Relaxed structures: Rh

Biaxial strain was applied to pure Rh in the (110) plane. Positive strain is tensile. The atoms and the rest of the lattice relaxed, so that the only stress is the imposed one.

Rh (Fm-3m), relaxed in r2SCAN (our DFT code):
{"group": "Fm-3m", "cell": {"a": 3.8}, "sites": [["Rh", "4a", 0, 0, 0]]}

Rh (Fm-3m), relaxed in AM05 (VASP):
{"group": "Fm-3m", "cell": {"a": 3.771}, "sites": [["Rh", "4a", 0, 0, 0]]}

Rh (Fm-3m), relaxed in OFR2 (VASP):
{"group": "Fm-3m", "cell": {"a": 3.785}, "sites": [["Rh", "4a", 0, 0, 0]]}

Rh (Fm-3m), relaxed in TPSS (VASP):
{"group": "Fm-3m", "cell": {"a": 3.803}, "sites": [["Rh", "4a", 0, 0, 0]]}

Rh (Fm-3m), relaxed in HSE06 (our DFT code):
{"group": "Fm-3m", "cell": {"a": 3.779}, "sites": [["Rh", "4a", 0, 0, 0]]}

Rh (Fm-3m), relaxed in HISS (our DFT code):
{"group": "Fm-3m", "cell": {"a": 3.769}, "sites": [["Rh", "4a", 0, 0, 0]]}

Rh (Fm-3m), -2% biaxial strain in the (110) plane, relaxed in r2SCAN (our DFT code):
{"group": "Immm", "cell": {"a": 2.633, "b": 2.724, "c": 3.724}, "sites": [["Rh", "2a", 0, 0, 0]]}

Rh (Fm-3m), -2% biaxial strain in the (110) plane, relaxed in PBEsol (Quantum ESPRESSO):
{"group": "Immm", "cell": {"a": 2.621, "b": 2.711, "c": 3.707}, "sites": [["Rh", "2a", 0, 0, 0]]}

Rh (Fm-3m), -2% biaxial strain in the (110) plane, relaxed in AM05 (VASP):
{"group": "Immm", "cell": {"a": 2.613, "b": 2.702, "c": 3.696}, "sites": [["Rh", "2a", 0, 0, 0]]}

Rh (Fm-3m), -2% biaxial strain in the (110) plane, relaxed in OFR2 (VASP):
{"group": "Immm", "cell": {"a": 2.623, "b": 2.713, "c": 3.709}, "sites": [["Rh", "2a", 0, 0, 0]]}

Rh (Fm-3m), -2% biaxial strain in the (110) plane, relaxed in TPSS (VASP):
{"group": "Immm", "cell": {"a": 2.635, "b": 2.724, "c": 3.727}, "sites": [["Rh", "2a", 0, 0, 0]]}

Rh (Fm-3m), -2% biaxial strain in the (110) plane, relaxed in HSE06 (our DFT code):
{"group": "Immm", "cell": {"a": 2.619, "b": 2.712, "c": 3.704}, "sites": [["Rh", "2a", 0, 0, 0]]}

Rh (Fm-3m), -2% biaxial strain in the (110) plane, relaxed in HISS (our DFT code):
{"group": "Immm", "cell": {"a": 2.612, "b": 2.707, "c": 3.694}, "sites": [["Rh", "2a", 0, 0, 0]]}

Rh (Fm-3m), -1% biaxial strain in the (110) plane, relaxed in r2SCAN (our DFT code):
{"group": "Immm", "cell": {"a": 2.66, "b": 2.704, "c": 3.762}, "sites": [["Rh", "2a", 0, 0, 0]]}

Rh (Fm-3m), -1% biaxial strain in the (110) plane, relaxed in PBEsol (Quantum ESPRESSO):
{"group": "Immm", "cell": {"a": 2.648, "b": 2.692, "c": 3.745}, "sites": [["Rh", "2a", 0, 0, 0]]}

Rh (Fm-3m), -1% biaxial strain in the (110) plane, relaxed in AM05 (VASP):
{"group": "Immm", "cell": {"a": 2.64, "b": 2.683, "c": 3.733}, "sites": [["Rh", "2a", 0, 0, 0]]}

Rh (Fm-3m), -1% biaxial strain in the (110) plane, relaxed in OFR2 (VASP):
{"group": "Immm", "cell": {"a": 2.65, "b": 2.693, "c": 3.747}, "sites": [["Rh", "2a", 0, 0, 0]]}

Rh (Fm-3m), -1% biaxial strain in the (110) plane, relaxed in TPSS (VASP):
{"group": "Immm", "cell": {"a": 2.662, "b": 2.705, "c": 3.765}, "sites": [["Rh", "2a", 0, 0, 0]]}

Rh (Fm-3m), -1% biaxial strain in the (110) plane, relaxed in HSE06 (our DFT code):
{"group": "Immm", "cell": {"a": 2.646, "b": 2.691, "c": 3.741}, "sites": [["Rh", "2a", 0, 0, 0]]}

Rh (Fm-3m), -1% biaxial strain in the (110) plane, relaxed in HISS (our DFT code):
{"group": "Immm", "cell": {"a": 2.638, "b": 2.684, "c": 3.731}, "sites": [["Rh", "2a", 0, 0, 0]]}

Rh (Fm-3m), +1% biaxial strain in the (110) plane, relaxed in r2SCAN (our DFT code):
{"group": "Immm", "cell": {"a": 2.672, "b": 2.714, "c": 3.838}, "sites": [["Rh", "2a", 0, 0, 0]]}

Rh (Fm-3m), +1% biaxial strain in the (110) plane, relaxed in PBEsol (Quantum ESPRESSO):
{"group": "Immm", "cell": {"a": 2.66, "b": 2.702, "c": 3.821}, "sites": [["Rh", "2a", 0, 0, 0]]}

Rh (Fm-3m), +1% biaxial strain in the (110) plane, relaxed in AM05 (VASP):
{"group": "Immm", "cell": {"a": 2.652, "b": 2.693, "c": 3.809}, "sites": [["Rh", "2a", 0, 0, 0]]}

Rh (Fm-3m), +1% biaxial strain in the (110) plane, relaxed in OFR2 (VASP):
{"group": "Immm", "cell": {"a": 2.661, "b": 2.703, "c": 3.823}, "sites": [["Rh", "2a", 0, 0, 0]]}

Rh (Fm-3m), +1% biaxial strain in the (110) plane, relaxed in TPSS (VASP):
{"group": "Immm", "cell": {"a": 2.674, "b": 2.716, "c": 3.841}, "sites": [["Rh", "2a", 0, 0, 0]]}

Rh (Fm-3m), +1% biaxial strain in the (110) plane, relaxed in HSE06 (our DFT code):
{"group": "Immm", "cell": {"a": 2.657, "b": 2.699, "c": 3.817}, "sites": [["Rh", "2a", 0, 0, 0]]}

Rh (Fm-3m), +1% biaxial strain in the (110) plane, relaxed in HISS (our DFT code):
{"group": "Immm", "cell": {"a": 2.649, "b": 2.692, "c": 3.807}, "sites": [["Rh", "2a", 0, 0, 0]]}

Rh (Fm-3m), +2% biaxial strain in the (110) plane, relaxed in r2SCAN (our DFT code):
{"group": "Immm", "cell": {"a": 2.658, "b": 2.74, "c": 3.876}, "sites": [["Rh", "2a", 0, 0, 0]]}

Rh (Fm-3m), +2% biaxial strain in the (110) plane, relaxed in PBEsol (Quantum ESPRESSO):
{"group": "Immm", "cell": {"a": 2.647, "b": 2.728, "c": 3.859}, "sites": [["Rh", "2a", 0, 0, 0]]}

Rh (Fm-3m), +2% biaxial strain in the (110) plane, relaxed in AM05 (VASP):
{"group": "Immm", "cell": {"a": 2.639, "b": 2.72, "c": 3.847}, "sites": [["Rh", "2a", 0, 0, 0]]}

Rh (Fm-3m), +2% biaxial strain in the (110) plane, relaxed in OFR2 (VASP):
{"group": "Immm", "cell": {"a": 2.647, "b": 2.73, "c": 3.861}, "sites": [["Rh", "2a", 0, 0, 0]]}

Rh (Fm-3m), +2% biaxial strain in the (110) plane, relaxed in TPSS (VASP):
{"group": "Immm", "cell": {"a": 2.661, "b": 2.743, "c": 3.879}, "sites": [["Rh", "2a", 0, 0, 0]]}

Rh (Fm-3m), +2% biaxial strain in the (110) plane, relaxed in HSE06 (our DFT code):
{"group": "Immm", "cell": {"a": 2.643, "b": 2.726, "c": 3.855}, "sites": [["Rh", "2a", 0, 0, 0]]}

Rh (Fm-3m), +2% biaxial strain in the (110) plane, relaxed in HISS (our DFT code):
{"group": "Immm", "cell": {"a": 2.635, "b": 2.718, "c": 3.844}, "sites": [["Rh", "2a", 0, 0, 0]]}

Rh (Fm-3m), +2% biaxial strain in the (110) plane, other dimensions held, relaxed in r2SCAN (our DFT code):
{"group": "Immm", "cell": {"a": 2.687, "b": 2.74, "c": 3.876}, "sites": [["Rh", "2a", 0, 0, 0]]}

Rh (Fm-3m), +2% biaxial strain in the (110) plane, other dimensions held, relaxed in PBEsol (Quantum ESPRESSO):
{"group": "Immm", "cell": {"a": 2.675, "b": 2.728, "c": 3.859}, "sites": [["Rh", "2a", 0, 0, 0]]}

Rh (Fm-3m), +2% biaxial strain in the (110) plane, other dimensions held, relaxed in AM05 (VASP):
{"group": "Immm", "cell": {"a": 2.667, "b": 2.72, "c": 3.847}, "sites": [["Rh", "2a", 0, 0, 0]]}

Rh (Fm-3m), +2% biaxial strain in the (110) plane, other dimensions held, relaxed in OFR2 (VASP):
{"group": "Immm", "cell": {"a": 2.676, "b": 2.73, "c": 3.861}, "sites": [["Rh", "2a", 0, 0, 0]]}

Rh (Fm-3m), +2% biaxial strain in the (110) plane, other dimensions held, relaxed in TPSS (VASP):
{"group": "Immm", "cell": {"a": 2.689, "b": 2.743, "c": 3.879}, "sites": [["Rh", "2a", 0, 0, 0]]}

Rh (Fm-3m), +2% biaxial strain in the (110) plane, other dimensions held, relaxed in HSE06 (our DFT code):
{"group": "Immm", "cell": {"a": 2.672, "b": 2.726, "c": 3.855}, "sites": [["Rh", "2a", 0, 0, 0]]}

Rh (Fm-3m), +2% biaxial strain in the (110) plane, other dimensions held, relaxed in HISS (our DFT code):
{"group": "Immm", "cell": {"a": 2.665, "b": 2.718, "c": 3.844}, "sites": [["Rh", "2a", 0, 0, 0]]}
